Relaxed structures: ZrS3

A uniaxial stress strained ZrS3 along [001]. Positive strain is tensile. The atoms and the rest of the lattice relaxed, so that the only stress is the imposed one.

ZrS3 (Cmcm), unstable to distortion according to a learned potential, relaxed in HSE06+D3 (VASP):
{"group": "Cmcm", "cell": {"a": 5.12, "b": 18.527, "c": 3.621}, "sites": [["S", "4c", 0, 0.276, 0.25], ["S", "8g", 0.2001, 0.0915, 0.25], ["Zr", "4c", 0, 0.1756, 0.75]]}

ZrS3 (Cmcm), unstable to distortion according to a learned potential, relaxed in rev-vdW-DF2 (VASP):
{"group": "Cmcm", "cell": {"a": 5.124, "b": 18.146, "c": 3.626}, "sites": [["S", "4c", 0, 0.2771, 0.25], ["S", "8g", 0.204, 0.0872, 0.25], ["Zr", "4c", 0, 0.1737, 0.75]]}

ZrS3 (Cmcm), unstable to distortion according to a learned potential, relaxed in r2SCAN+D3(BJ) (VASP):
{"group": "Cmcm", "cell": {"a": 5.13, "b": 18.184, "c": 3.634}, "sites": [["S", "4c", 0, 0.2767, 0.25], ["S", "8g", 0.2009, 0.0879, 0.25], ["Zr", "4c", 0, 0.174, 0.75]]}

ZrS3 (Cmcm), +0.5% uniaxial strain along [001], relaxed in HSE06+D3 (VASP):
{"group": "Cmcm", "cell": {"a": 5.115, "b": 18.499, "c": 3.639}, "sites": [["S", "4c", 0, 0.2758, 0.75], ["S", "8g", 0.2003, 0.0916, 0.75], ["Zr", "4c", 0, 0.1755, 0.25]]}

ZrS3 (Cmcm), +0.5% uniaxial strain along [001], relaxed in rev-vdW-DF2 (VASP):
{"group": "Cmcm", "cell": {"a": 5.12, "b": 18.114, "c": 3.644}, "sites": [["S", "4c", 0, 0.2769, 0.25], ["S", "8g", 0.2042, 0.0872, 0.25], ["Zr", "4c", 0, 0.1736, 0.75]]}

ZrS3 (Cmcm), +0.5% uniaxial strain along [001], relaxed in r2SCAN+D3(BJ) (VASP):
{"group": "Cmcm", "cell": {"a": 5.125, "b": 18.152, "c": 3.652}, "sites": [["S", "4c", 0, 0.2765, 0.25], ["S", "8g", 0.2011, 0.0879, 0.25], ["Zr", "4c", 0, 0.1739, 0.75]]}

ZrS3 (Cmcm), +1% uniaxial strain along [001], relaxed in HSE06+D3 (VASP):
{"group": "Cmcm", "cell": {"a": 5.11, "b": 18.472, "c": 3.657}, "sites": [["S", "4c", 0, 0.2756, 0.25], ["S", "8g", 0.2004, 0.0916, 0.25], ["Zr", "4c", 0, 0.1754, 0.75]]}

ZrS3 (Cmcm), +1% uniaxial strain along [001], relaxed in rev-vdW-DF2 (VASP):
{"group": "Cmcm", "cell": {"a": 5.116, "b": 18.085, "c": 3.663}, "sites": [["S", "4c", 0, 0.2767, 0.25], ["S", "8g", 0.2043, 0.0872, 0.25], ["Zr", "4c", 0, 0.1735, 0.75]]}

ZrS3 (Cmcm), +1% uniaxial strain along [001], relaxed in r2SCAN+D3(BJ) (VASP):
{"group": "Cmcm", "cell": {"a": 5.121, "b": 18.124, "c": 3.67}, "sites": [["S", "4c", 0, 0.2763, 0.75], ["S", "8g", 0.2012, 0.0879, 0.75], ["Zr", "4c", 0, 0.1738, 0.25]]}

ZrS3 (Cmcm), +1.5% uniaxial strain along [001], relaxed in HSE06+D3 (VASP):
{"group": "Cmcm", "cell": {"a": 5.105, "b": 18.441, "c": 3.675}, "sites": [["S", "4c", 0, 0.2754, 0.75], ["S", "8g", 0.2006, 0.0917, 0.75], ["Zr", "4c", 0, 0.1753, 0.25]]}

ZrS3 (Cmcm), +1.5% uniaxial strain along [001], relaxed in rev-vdW-DF2 (VASP):
{"group": "Cmcm", "cell": {"a": 5.111, "b": 18.051, "c": 3.681}, "sites": [["S", "4c", 0, 0.2766, 0.25], ["S", "8g", 0.2044, 0.0872, 0.25], ["Zr", "4c", 0, 0.1733, 0.75]]}

ZrS3 (Cmcm), +1.5% uniaxial strain along [001], relaxed in r2SCAN+D3(BJ) (VASP):
{"group": "Cmcm", "cell": {"a": 5.116, "b": 18.097, "c": 3.688}, "sites": [["S", "4c", 0, 0.2761, 0.75], ["S", "8g", 0.2014, 0.088, 0.75], ["Zr", "4c", 0, 0.1737, 0.25]]}

ZrS3 (Cmcm), +1.5% uniaxial strain along [001], other dimensions held, relaxed in HSE06+D3 (VASP):
{"group": "Cmcm", "cell": {"a": 5.12, "b": 18.528, "c": 3.675}, "sites": [["S", "4c", 0, 0.2754, 0.25], ["S", "8g", 0.2, 0.0924, 0.25], ["Zr", "4c", 0, 0.1757, 0.75]]}

ZrS3 (Cmcm), +1.5% uniaxial strain along [001], other dimensions held, relaxed in rev-vdW-DF2 (VASP):
{"group": "Cmcm", "cell": {"a": 5.124, "b": 18.138, "c": 3.681}, "sites": [["S", "4c", 0, 0.2765, 0.25], ["S", "8g", 0.2039, 0.088, 0.25], ["Zr", "4c", 0, 0.1737, 0.75]]}

ZrS3 (Cmcm), +1.5% uniaxial strain along [001], other dimensions held, relaxed in r2SCAN+D3(BJ) (VASP):
{"group": "Cmcm", "cell": {"a": 5.13, "b": 18.181, "c": 3.688}, "sites": [["S", "4c", 0, 0.2761, 0.25], ["S", "8g", 0.2008, 0.0887, 0.25], ["Zr", "4c", 0, 0.1741, 0.75]]}
